Relaxed structures: TlHClBr

Films of TlHClBr with (010) faces were cut to different thicknesses. Each has the bulk's composition, and bare surfaces. Indices refer to the conventional cell of the ordered crystal (Cm). On the hexagonal axes of the simpler crystal in which H and Cl aren't told apart, (010) is of the type {11-20}. The in-plane lattice was held at the bulk's, and all atoms relaxed.

The (010) surface of TlHClBr (Cm), 7.5 Å film, relaxed in PBEsol:
12
Lattice="8.5901 0.0003 0 -2.7667 6.4254 0 0 0 18.0144" pbc="T T F"
Cl -0.353 2.207 6.342
H 7.204 3.088 6.584
Tl 2.914 3.306 6.596
Br 5.675 4.36 6.835
Tl 8.393 0.168 9.007
Br 2.937 1.327 9.007
Cl 2.465 5.347 9.007
H 1.472 6.365 9.007
Br 5.675 4.36 11.179
H 7.204 3.088 11.431
Tl 2.914 3.306 11.418
Cl -0.353 2.207 11.673

The (010) surface of TlHClBr (Cm), 10.0 Å film, relaxed in PBEsol:
16
Lattice="8.5901 0.0003 0 -2.7667 6.4254 0 0 0 20.5216" pbc="T T F"
Cl -0.321 2.043 6.294
Tl 2.911 3.406 6.607
H 7.255 2.881 6.709
Br 5.751 4.058 7.308
H 4.211 0.1 8.823
Cl 2.478 5.559 8.83
Br 2.819 1.414 8.89
Tl 8.425 0.201 8.98
Tl 2.747 3.414 11.541
Br 5.731 4.627 11.632
Cl -0.434 2.346 11.691
H 7.123 3.313 11.699
Br 2.84 0.845 13.213
H 1.577 6.094 13.812
Tl 0 0.193 13.915
Cl 2.591 5.256 14.227

The (010) surface of TlHClBr (Cm), 12.5 Å film, relaxed in PBEsol:
20
Lattice="8.5901 0.0003 0 -2.7667 6.4254 0 0 0 23.0287" pbc="T T F"
Cl -0.309 2.239 6.159
H 7.259 2.955 6.739
Tl 2.981 3.196 6.719
Br 5.725 3.896 7.645
Tl 8.261 0.292 8.946
Br 2.766 1.188 9.014
Cl 2.408 5.317 8.962
H 1.361 6.274 8.955
Cl -0.249 2.666 11.514
Tl 3.099 3.279 11.514
H -1.257 3.613 11.514
Br 5.825 4.947 11.514
Br 2.766 1.188 14.014
Tl 8.261 0.292 14.083
Cl 2.408 5.317 14.067
H 1.361 6.274 14.073
Br 5.725 3.896 15.383
H 7.259 2.955 16.29
Tl 2.981 3.196 16.31
Cl -0.309 2.239 16.87

The (010) surface of TlHClBr (Cm), 15.0 Å film, relaxed in PBEsol:
24
Lattice="8.5901 0.0003 0 -2.7667 6.4254 0 0 0 25.5359" pbc="T T F"
Cl -0.299 1.981 6.226
H 7.278 2.795 6.684
Tl 2.957 3.198 6.653
Br 5.767 3.926 7.365
Cl 2.488 5.464 8.78
H 1.447 6.422 8.862
Tl 8.396 0.14 8.969
Br 2.832 1.301 9.04
Cl -0.403 2.404 11.528
Tl 2.789 3.466 11.513
H -1.433 3.355 11.56
Br 5.738 4.68 11.608
Br 2.826 1.467 13.928
H 4.245 0.142 13.976
Tl 8.468 0.254 14.023
Cl 2.508 5.616 14.008
Br 5.744 4.513 16.496
Tl 2.718 3.352 16.567
H 7.126 3.209 16.674
Cl -0.423 2.251 16.756
Br 2.855 0.713 18.171
H 1.599 6.007 18.852
Tl -2.721 6.411 18.883
Cl 2.612 5.194 19.31
